Relaxed structures: CoCu4

In CoCu4, a fraction x of the Cu atoms was replaced by Fe. Every composition used one cell of 10 atoms with 8 of these sites, and the atoms and the lattice relaxed.

CoCu4 (C2/m), spin-polarized, relaxed in PBEsol:
{"group": "C2/m", "cell": {"a": 4.318, "b": 2.493, "c": 10.423, "beta": 97.89}, "sites": [["Co", "2a", 0, 0, 0], ["Cu", "4i", 0.1009, 0.5, 0.8015], ["Cu", "4i", 0.2004, 0, 0.6006]]}

CoCu4 (C2/m), spin-polarized, relaxed in r2SCAN:
{"group": "C2/m", "cell": {"a": 4.342, "b": 2.505, "c": 10.538, "beta": 98.0}, "sites": [["Co", "2a", 0, 0, 0], ["Cu", "4i", 0.0997, 0.5, 0.7994], ["Cu", "4i", 0.2, 0, 0.5998]]}

Co2FeCu7 (Pm), spin-polarized, relaxed in r2SCAN:
{"group": "Pm", "cell": {"a": 4.347, "b": 2.541, "c": 10.415, "beta": 97.35}, "sites": [["Co", "1a", 0.9995, 0, 0.0015], ["Co", "1b", 0.5042, 0.5, 0.004], ["Cu", "1a", 0.198, 0, 0.6003], ["Cu", "1a", 0.404, 0, 0.203], ["Cu", "1a", 0.5964, 0, 0.8008], ["Cu", "1a", 0.8013, 0, 0.3992], ["Cu", "1b", 0.0979, 0.5, 0.8007], ["Cu", "1b", 0.2987, 0.5, 0.4004], ["Cu", "1b", 0.6989, 0.5, 0.6006], ["Fe", "1b", 0.9012, 0.5, 0.1896]]}

CoFe2Cu2 (P2/m), spin-polarized, relaxed in r2SCAN:
{"group": "P2/m", "cell": {"a": 4.433, "b": 2.532, "c": 10.451, "beta": 99.23}, "sites": [["Co", "1a", 0, 0, 0], ["Co", "1e", 0.5, 0.5, 0], ["Cu", "2m", 0.1966, 0, 0.6021], ["Cu", "2m", 0.4049, 0, 0.199], ["Fe", "2n", 0.0958, 0.5, 0.806], ["Fe", "2n", 0.3036, 0.5, 0.4002]]}

CoFe2Cu2 (P2/m), spin-polarized, relaxed in HSE06:
{"group": "P2/m", "cell": {"a": 4.589, "b": 2.593, "c": 10.583, "beta": 100.05}, "sites": [["Co", "1a", 0, 0, 0], ["Co", "1e", 0.5, 0.5, 0], ["Cu", "2m", 0.1951, 0, 0.602], ["Cu", "2m", 0.409, 0, 0.1993], ["Fe", "2n", 0.0929, 0.5, 0.8077], ["Fe", "2n", 0.3023, 0.5, 0.3986]]}

CoFe3Cu (P2/m), spin-polarized, relaxed in r2SCAN:
{"group": "P2/m", "cell": {"a": 4.552, "b": 2.526, "c": 10.379, "beta": 101.03}, "sites": [["Co", "1a", 0, 0, 0], ["Co", "1e", 0.5, 0.5, 0], ["Cu", "2n", 0.2955, 0.5, 0.4019], ["Fe", "2m", 0.206, 0, 0.605], ["Fe", "2m", 0.3894, 0, 0.1973], ["Fe", "2n", 0.1071, 0.5, 0.8048]]}

CoFe4 (C2/m), spin-polarized, relaxed in PBEsol (doubtful):
{"group": "C2/m", "cell": {"a": 4.201, "b": 2.424, "c": 10.052, "beta": 98.07}, "sites": [["Co", "2a", 0, 0, 0], ["Fe", "4i", 0.0996, 0.5, 0.7977], ["Fe", "4i", 0.1999, 0, 0.5992]]}
